Crystal record: SrBiCuS2Se (Cmcm)

This crystal was derived from SrYCuS2Se (Cmcm) by replacing Y by Bi.

Method
Structure relaxed by r2SCAN in the program VASP. Also run on that structure: the hybrid HSE06 (VASP). Relaxed separately: PBEsol (GPAW) and the machine-learned potential PET-OMat-S.

Computing times, on virtual CPUs of a shared Intel Xeon server
Method | k-points | One run
r2SCAN (VASP) | 7×7×3 | not given
r2SCAN (GPAW) | 7×7×3 | 12 min on 8 CPUs
PBEsol (GPAW) | 7×7×3 | 3.4 min on 6 CPUs
SCAN (GPAW) | 7×7×3 | 10 min on 8 CPUs
SCAN0 (VASP) | 4×4×1 | not given
HSE06 (VASP) | 4×4×1 | not given
PET-OMat-S | n/a | under 1 s on 1 CPU
One run is the wall time to compute the 12-atom cell from scratch, at fixed geometry with those k-points, plus any analysis of its bands, orbitals and charges, which differs between methods.

Spin-orbit coupling is left out of the properties listed below, though the crystal holds Bi. The formation energy's elemental references include the S8 molecule.

Structure
Orthorhombic, Cmcm (No. 63), with a = 4.042 Å, b = 13.270 Å, c = 10.765 Å
S 8f (0, 0.3632, 0.0745)
Cu 4c (0, 0.4670, 1/4)
Se 4c (0, 0.0834, 1/4)
Sr 4c (0, 0.2386, 3/4)
Bi 4a (0, 0, 0)

Properties
Property | Method and value
Band gap (eV) | r2SCAN gives 1.52, HSE06 gives 2.19, PBEsol gives 1.31
Formation energy (eV/atom) | r2SCAN gives −1.020, PBEsol gives −0.907, PET-OMat-S gives −0.873
Volume per atom (Å³) | r2SCAN gives 24.06, PBEsol gives 23.25, PET-OMat-S gives 24.40
Bulk modulus (GPa) | PET-OMat-S gives 44
Harmonic-mean electron mass (m_e) | r2SCAN gives 0.323, PBEsol gives 0.310

In r2SCAN the gap is nearly direct; the valence edge is mainly Cu d and S p. SCAN0 typically makes a semiconductor's gap 0.7 eV too wide. The hybrid SCAN0 in the program VASP disagrees on the band gap, giving 2.98 eV.

Stability
At 0 K, PET-OMat-S finds no imaginary vibration in a supercell of 48 atoms.